Monoclinic Y3In3SeS5 from first principles

This crystal was derived from YInSe2 (R3m) by replacing 83.3% of the Se by S in an ordered pattern.

PBEsol: plane-wave DFT (our DFT code), gave the structure
HSE06: hybrid DFT (VASP), at the PBEsol geometry
PET-OMat-S: machine-learned potential, relaxed for itself

Computing times, on virtual CPUs of a shared AMD EPYC server
Method | k-points | One run
PBEsol (our DFT code) | 4×4×3 | 47 s on 1 CPU
r2SCAN (our DFT code) | 4×4×3 | 48 s on 1 CPU
HSE06 (VASP) | 2×2×2 | not given
PET-OMat-S | n/a | under 1 s on 1 CPU
One run is the wall time to compute the 12-atom cell from scratch, at fixed geometry with those k-points, plus any analysis of its bands, orbitals and charges, which differs between methods.

The formation energy's elemental references include the S8 molecule. A review of the runs doubts the bulk modulus, band gap, volume per atom and harmonic-mean hole mass from r2SCAN (our DFT code), as this method may have relaxed the cell to another structure than the given one.

The crystal is monoclinic (Cm). Its primitive cell in fractional coordinates:
a, b, c = 6.794, 6.794, 7.865 Å; α, β, γ = 81.73°, 106.73°, 120°
Se 0.2572 0.3333 0.7766
S 0.6014 0.9975 0.8025
S 0.9372 0.6692 0.8025
S 0.4027 0.0055 0.2
S 0.7305 0.6611 0.2
S 0.0719 0.3333 0.2087
Y 0.9975 0.996 0.0055
Y 0.3348 0.6706 0.0055
Y 0.6739 0.3333 0.9999
In 0.8181 0.9841 0.502
In 0.1673 0.6825 0.502
In 0.503 0.3333 0.481

Y has 5 S at 2.70 to 2.74 and 1 Se at 2.86 to 2.87 Å; In has 5 S at 3.06 to 3.31 and 1 Se at 3.14 to 3.23 Å.

Property | PBEsol | HSE06 | PET-OMat-S
Band gap (eV) | 0.59 | 1.30 | n/a
Formation energy (eV/atom) | −1.399 | n/a | −1.402
Volume per atom (Å³) | 25.09 | n/a | 27.16
Bulk modulus (GPa) | 39 | n/a | 19
Harmonic-mean hole mass (m_e) | 0.29 | n/a | n/a

In PBEsol the gap is indirect; the valence edge is mainly S p and In s; the conduction edge is mainly Y d. r2SCAN in our DFT code disagrees on the harmonic-mean hole mass, giving 0.61 m_e.

At 0 K, PBEsol finds a vibration that is very soft or unstable, though r2SCAN in our DFT code finds no imaginary vibration at the zone centre.